Relaxed structures: BaPtSn3

In BaPtSn3, one Sn atom in 15 (8-fold site) was replaced by Ga, As or Sb. All runs used one cell of 25 atoms, in which the atoms and the lattice relaxed.

BaPtSn3 (I4mm), relaxed in HSE06:
{"group": "I4mm", "cell": {"a": 4.906, "c": 11.182}, "sites": [["Ba", "2a", 0, 0, 0.0005], ["Pt", "2a", 0, 0, 0.3479], ["Sn", "2a", 0, 0, 0.5842], ["Sn", "4b", 0, 0.5, 0.2481]]}

Ga substituting for Sn (8-fold site) in BaPtSn3 (I4mm), 1 in 15, relaxed in r2SCAN:
25
Lattice="2.4571 7.3393 5.5771 -7.3696 2.4458 5.5771 7.3696 -2.4458 5.5771" pbc="T T T"
Sn 2.463 -0.028 2.764
Sn -0.005 2.477 2.784
Pt 0.007 0.008 3.888
Ba -2.465 2.44 5.582
Ba 2.457 2.447 5.568
Sn 4.918 0.005 6.508
Sn -0.004 4.888 6.508
Sn 2.444 -0.005 8.328
Sn -0.008 2.418 8.345
Sn 4.922 2.475 8.345
Sn 2.47 4.898 8.328
Sn 0.001 7.339 8.345
Sn -2.452 4.861 8.361
Pt -2.456 2.349 9.435
Pt 7.37 2.544 9.435
Pt 2.457 2.447 9.456
Pt -2.463 7.331 9.465
Ba 4.927 4.901 11.132
Ba 0.009 4.898 11.159
Sn 2.457 2.447 12.108
Sn -2.378 7.337 12.116
Sn 2.379 7.341 12.116
Sn 2.451 4.921 13.919
Ga 0.001 7.339 13.989
Ba 2.443 7.332 16.709

Ga substituting for Sn (8-fold site) in BaPtSn3 (I4mm), 1 in 15, relaxed in PBEsol:
25
Lattice="2.4336 7.2741 5.5292 -7.2999 2.4244 5.5292 7.2999 -2.4244 5.5292" pbc="T T T"
Sn 2.438 -0.024 2.739
Sn -0.004 2.457 2.762
Pt 0.006 0.009 3.859
Ba -2.443 2.423 5.539
Ba 2.433 2.425 5.528
Sn 4.872 0.005 6.446
Sn -0.005 4.845 6.446
Sn 2.421 -0.006 8.252
Sn -0.006 2.401 8.27
Sn 4.873 2.448 8.27
Sn -2.429 4.817 8.291
Sn 2.446 4.855 8.252
Sn 0 7.274 8.272
Pt -2.433 2.327 9.355
Pt 2.433 2.425 9.378
Pt 7.3 2.522 9.355
Pt -2.44 7.265 9.388
Ba 4.879 4.858 11.04
Ba 0.01 4.851 11.068
Sn 2.433 2.425 12
Sn -2.345 7.272 12.011
Sn 2.346 7.276 12.011
Sn 2.429 4.874 13.798
Ga 0 7.274 13.86
Ba 2.421 7.266 16.569

Ga substituting for Sn (8-fold site) in BaPtSn3 (I4mm), 1 in 15, relaxed in HSE06:
25
Lattice="2.4437 7.3044 5.588 -7.3317 2.435 5.588 7.3317 -2.435 5.588" pbc="T T T"
Sn 2.453 -0.028 2.769
Sn -0.004 2.462 2.786
Pt 0.009 0.006 3.894
Ba -2.451 2.433 5.6
Ba 2.444 2.435 5.588
Sn 4.889 0.005 6.512
Sn -0.002 4.865 6.512
Sn 2.432 -0.003 8.343
Sn 2.456 4.873 8.343
Sn -0.009 2.404 8.359
Sn 4.896 2.466 8.359
Sn -2.44 4.842 8.374
Sn 0 7.304 8.361
Pt -2.443 2.35 9.459
Pt 2.444 2.435 9.476
Pt 7.33 2.519 9.459
Pt -2.453 7.299 9.482
Ba 0.007 4.871 11.188
Ba 4.897 4.877 11.165
Ba 9.766 4.862 11.165
Sn 2.444 2.435 12.121
Sn -2.366 7.305 12.126
Sn 2.366 7.304 12.126
Sn 2.434 4.898 13.945
Ga 0 7.304 14.027

As substituting for Sn (8-fold site) in BaPtSn3 (I4mm), 1 in 15, relaxed in r2SCAN:
25
Lattice="2.4747 7.3461 5.5219 -7.4347 2.4523 5.5219 7.4347 -2.4523 5.5219" pbc="T T T"
Sn 2.437 0.022 2.764
Sn -0.016 2.479 2.751
Pt -0.03 0.031 3.879
Ba 2.477 2.448 5.531
Ba -2.486 2.412 5.569
Sn 4.96 -0.007 6.419
Sn -0.007 4.903 6.419
Sn 2.515 -0.025 8.271
Sn 4.938 2.421 8.266
Sn 0.016 2.475 8.266
Sn -2.465 4.869 8.273
Sn 2.438 4.921 8.271
Sn -0.003 7.347 8.272
Pt -2.48 2.337 9.278
Pt 7.434 2.559 9.278
Pt 2.477 2.448 9.351
Pt -2.451 7.317 9.401
Ba 4.986 4.893 10.979
Ba 0.005 4.936 11.091
Sn 2.477 2.448 11.987
Sn 2.483 7.333 12.059
Sn -2.489 7.361 12.059
As -0.003 7.347 13.722
Sn 2.517 4.874 13.807
Ba 2.442 7.349 16.501

As substituting for Sn (8-fold site) in BaPtSn3 (I4mm), 1 in 15, relaxed in PBEsol:
25
Lattice="2.4526 7.2725 5.4787 -7.368 2.4276 5.4787 7.368 -2.4276 5.4787" pbc="T T T"
Sn 2.417 0.019 2.744
Sn -0.016 2.462 2.729
Pt -0.029 0.033 3.852
Ba -2.465 2.391 5.524
Ba 2.455 2.423 5.493
Sn 4.917 -0.004 6.364
Sn -0.008 4.851 6.364
Sn 2.49 -0.026 8.201
Sn 0.015 2.444 8.201
Sn 4.895 2.403 8.201
Sn -2.443 4.812 8.208
Sn 2.419 4.873 8.201
Sn -0.003 7.274 8.202
Pt -2.459 2.295 9.21
Pt 7.368 2.552 9.21
Pt 2.455 2.423 9.283
Pt -2.43 7.241 9.331
Ba 4.937 4.845 10.907
Ba 0.006 4.884 11.003
Sn 2.455 2.423 11.892
Sn -2.461 7.288 11.958
Sn 2.455 7.259 11.958
As -0.003 7.274 13.603
Sn 2.493 4.828 13.702
Ba 2.425 7.275 16.385

As substituting for Sn (8-fold site) in BaPtSn3 (I4mm), 1 in 15, relaxed in HSE06:
25
Lattice="2.4637 7.3042 5.5242 -7.4051 2.4394 5.5242 7.4051 -2.4394 5.5242" pbc="T T T"
Sn 2.428 0.022 2.768
Sn -0.016 2.467 2.751
Pt -0.03 0.032 3.885
Ba 2.467 2.434 5.543
Ba -2.477 2.402 5.575
Sn 4.94 -0.008 6.416
Sn -0.007 4.875 6.416
Sn 2.506 -0.025 8.27
Sn 4.918 2.408 8.269
Sn 0.015 2.46 8.269
Sn -2.456 4.84 8.275
Sn 2.427 4.893 8.27
Sn -0.004 7.306 8.275
Pt -2.47 2.315 9.283
Pt 7.403 2.553 9.283
Pt 2.467 2.434 9.359
Pt -2.442 7.275 9.409
Ba 4.962 4.865 10.995
Ba 0.005 4.905 11.099
Sn 2.467 2.434 11.987
Sn -2.475 7.321 12.061
Sn 2.466 7.29 12.061
As -0.004 7.306 13.706
Sn 2.505 4.846 13.816
Ba 2.435 7.306 16.519

Sb substituting for Sn (8-fold site) in BaPtSn3 (I4mm), 1 in 15, relaxed in r2SCAN:
25
Lattice="2.4782 7.3994 5.5511 -7.4435 2.4694 5.5511 7.4435 -2.4694 5.5511" pbc="T T T"
Sn -0.006 2.463 2.748
Sn 2.457 0.024 2.77
Pt -0.017 0.011 3.87
Ba -2.478 2.459 5.567
Ba 2.48 2.466 5.554
Sn 0.051 -0.009 6.522
Sn 4.96 -0.008 6.482
Sn 0 4.939 6.482
Sn 2.509 -0.01 8.318
Sn 4.946 2.44 8.308
Sn 0.014 2.492 8.308
Sn -2.478 4.939 8.299
Sn 2.451 4.942 8.318
Sn -0.003 7.4 8.317
Pt -2.481 2.465 9.376
Pt 2.48 2.466 9.399
Pt 7.441 2.467 9.376
Pt -2.467 7.39 9.421
Ba -0.004 0.008 11.083
Ba -0.006 4.942 11.118
Ba 4.964 4.924 11.083
Sn 2.48 2.466 12.043
Sn -2.534 7.41 12.073
Sb -0.003 7.4 13.832
Sn 2.503 4.908 13.872

Sb substituting for Sn (8-fold site) in BaPtSn3 (I4mm), 1 in 15, relaxed in PBEsol:
25
Lattice="2.4551 7.3298 5.5061 -7.3742 2.4462 5.5061 7.3742 -2.4462 5.5061" pbc="T T T"
Sn 2.436 0.02 2.747
Sn -0.006 2.443 2.723
Pt -0.016 0.011 3.841
Ba -2.455 2.437 5.524
Ba 2.457 2.443 5.514
Sn 4.913 -0.005 6.427
Sn 0 4.891 6.427
Sn 0.05 -0.009 6.462
Sn 2.484 -0.01 8.249
Sn 4.902 2.423 8.239
Sn 0.012 2.462 8.239
Sn -2.455 4.889 8.229
Sn 2.43 4.896 8.249
Sn -0.003 7.331 8.245
Pt -2.458 2.435 9.305
Pt 2.457 2.443 9.327
Pt 7.372 2.45 9.305
Pt -2.444 7.32 9.347
Ba -0.004 0.008 11.003
Ba -0.006 4.895 11.03
Ba 4.918 4.878 11.003
Sn 2.457 2.443 11.942
Sn -2.511 7.341 11.968
Sb -0.003 7.331 13.714
Sn 2.478 4.865 13.759

Sb substituting for Sn (8-fold site) in BaPtSn3 (I4mm), 1 in 15, relaxed in HSE06:
25
Lattice="2.4667 7.3604 5.5559 -7.4095 2.4566 5.5559 7.4095 -2.4566 5.5559" pbc="T T T"
Sn -0.006 2.454 2.75
Sn 2.445 0.024 2.772
Pt -0.017 0.012 3.877
Ba -2.467 2.447 5.576
Ba 2.469 2.453 5.565
Sn 0.049 -0.01 6.522
Sn 4.937 -0.007 6.483
Sn 0 4.913 6.483
Sn 2.497 -0.01 8.322
Sn 4.923 2.429 8.315
Sn 0.014 2.477 8.315
Sn -2.466 4.909 8.306
Sn 2.44 4.916 8.322
Sn -0.003 7.361 8.322
Pt -2.47 2.442 9.387
Pt 2.469 2.453 9.413
Pt 7.407 2.463 9.387
Pt -2.455 7.35 9.433
Ba -0.005 0.008 11.101
Ba -0.005 4.916 11.132
Ba 4.942 4.897 11.101
Sn 2.469 2.453 12.049
Sn -2.521 7.372 12.078
Sb -0.003 7.361 13.831
Sn 2.492 4.882 13.884
